Relaxed structures: Rb2GeSe3

Biaxial strain was applied to Rb2GeSe3 in the (001) plane. Positive strain is tensile. The atoms and the rest of the lattice relaxed, so that the only stress is the imposed one.

Rb2GeSe3 (C2/m), relaxed in PBEsol (VASP):
{"group": "C2/m", "cell": {"a": 13.929, "b": 7.083, "c": 10.013, "beta": 124.59}, "sites": [["Ge", "4i", 0.1201, 0, 0.1853], ["Rb", "4i", 0.0878, 0.5, 0.3724], ["Rb", "4i", 0.1878, 0, 0.8188], ["Se", "4g", 0, 0.2542, 0], ["Se", "4i", 0.1129, 0, 0.4099], ["Se", "4i", 0.1995, 0.5, 0.7749]]}

Rb2GeSe3 (C2/m), -1.5% biaxial strain in the (001) plane, relaxed in PBEsol (VASP):
{"group": "C2/m", "cell": {"a": 13.72, "b": 6.977, "c": 10.004, "beta": 123.7}, "sites": [["Ge", "4i", 0.1188, 0, 0.185], ["Rb", "4i", 0.0899, 0.5, 0.3753], ["Rb", "4i", 0.1914, 0, 0.824], ["Se", "4g", 0, 0.2572, 0], ["Se", "4i", 0.1089, 0, 0.4078], ["Se", "4i", 0.1982, 0.5, 0.774]]}

Rb2GeSe3 (C2/m), +1.5% biaxial strain in the (001) plane, relaxed in PBEsol (VASP):
{"group": "C2/m", "cell": {"a": 14.138, "b": 7.19, "c": 10.025, "beta": 125.42}, "sites": [["Ge", "4i", 0.1213, 0, 0.1857], ["Rb", "4i", 0.0859, 0.5, 0.3695], ["Rb", "4i", 0.1839, 0, 0.8143], ["Se", "4g", 0, 0.251, 0], ["Se", "4i", 0.1167, 0, 0.4122], ["Se", "4i", 0.2007, 0.5, 0.7755]]}

Rb2GeSe3 (C2/m), +3% biaxial strain in the (001) plane, relaxed in PBEsol (VASP):
{"group": "C2/m", "cell": {"a": 14.347, "b": 7.296, "c": 10.031, "beta": 126.14}, "sites": [["Ge", "4i", 0.1224, 0, 0.1863], ["Rb", "4i", 0.0843, 0.5, 0.3666], ["Rb", "4i", 0.1794, 0, 0.81], ["Se", "4g", 0, 0.2475, 0], ["Se", "4i", 0.1204, 0, 0.4148], ["Se", "4i", 0.202, 0.5, 0.7759]]}

Rb2GeSe3 (C2/m), +3% biaxial strain in the (001) plane, other dimensions held, relaxed in PBEsol (VASP):
{"group": "C2/m", "cell": {"a": 14.347, "b": 7.296, "c": 10.11, "beta": 125.38}, "sites": [["Ge", "4i", 0.1209, 0, 0.1839], ["Rb", "4i", 0.0873, 0.5, 0.3711], ["Rb", "4i", 0.1791, 0, 0.8124], ["Se", "4g", 0, 0.2469, 0], ["Se", "4i", 0.118, 0, 0.4101], ["Se", "4i", 0.2033, 0.5, 0.7777]]}
